CaRh2O4 (Fd-3m)

This crystal was derived from MgRh2O4 (Fd-3m) by replacing Mg by Ca.

We optimised the atoms and lattice with plane-wave PBE in VASP, keeping the symmetry. We then ran the hybrid HSE06 (VASP) on the result. For comparison we relaxed it with the machine-learned potential SevenNet-0.

Computing times, on virtual CPUs of a shared server
Method | k-points | One run
PBE (VASP) | 5×5×5 | 4.5 min on 1 CPU
HSE06 (VASP) | 3×3×3 | 17 min on 8 CPUs
SevenNet-0 | n/a | under 1 s on 1 CPU
One run is the wall time to compute the 14-atom cell from scratch, at fixed geometry with those k-points, plus any analysis of its bands, orbitals and charges, which differs between methods.

The HSE06 k-mesh misses a band edge, which was reached by a step of 0.22 eV along the PBE bands.

The crystal is cubic (Fd-3m). Its primitive cell in fractional coordinates:
a, b, c = 6.325, 6.325, 6.325 Å; α, β, γ = 60°, 60°, 60°
O 0.8944 0.3168 0.8944
O 0.3556 0.3556 0.9332
O 0.3556 0.3556 0.3556
O 0.9332 0.3556 0.3556
O 0.8944 0.8944 0.8944
O 0.3168 0.8944 0.8944
O 0.3556 0.9332 0.3556
O 0.8944 0.8944 0.3168
Ca 0.75 0.75 0.75
Ca 0.5 0.5 0.5
Rh 0.125 0.125 0.625
Rh 0.125 0.625 0.125
Rh 0.625 0.125 0.125
Rh 0.125 0.125 0.125

Ca has 4 O at 2.24 Å; Rh has 6 O at 2.08 Å.

Property | Method and value
Band gap (eV) | PBE gives 1.20, HSE06 gives 3.14
Formation energy (eV/atom) | PBE gives −1.408, SevenNet-0 gives −1.383
Volume per atom (Å³) | PBE gives 12.78, SevenNet-0 gives 12.90
Mean static permittivity | PBE gives 11.3
Bulk modulus (GPa) | PBE gives 158
Mean electronic permittivity | PBE gives 7.19

In PBE the gap is indirect; the valence edge is mainly Rh d; the conduction edge is mainly Rh d.

At 0 K, PBE finds no imaginary vibration at the zone centre, though SevenNet-0 finds it unstable against strain.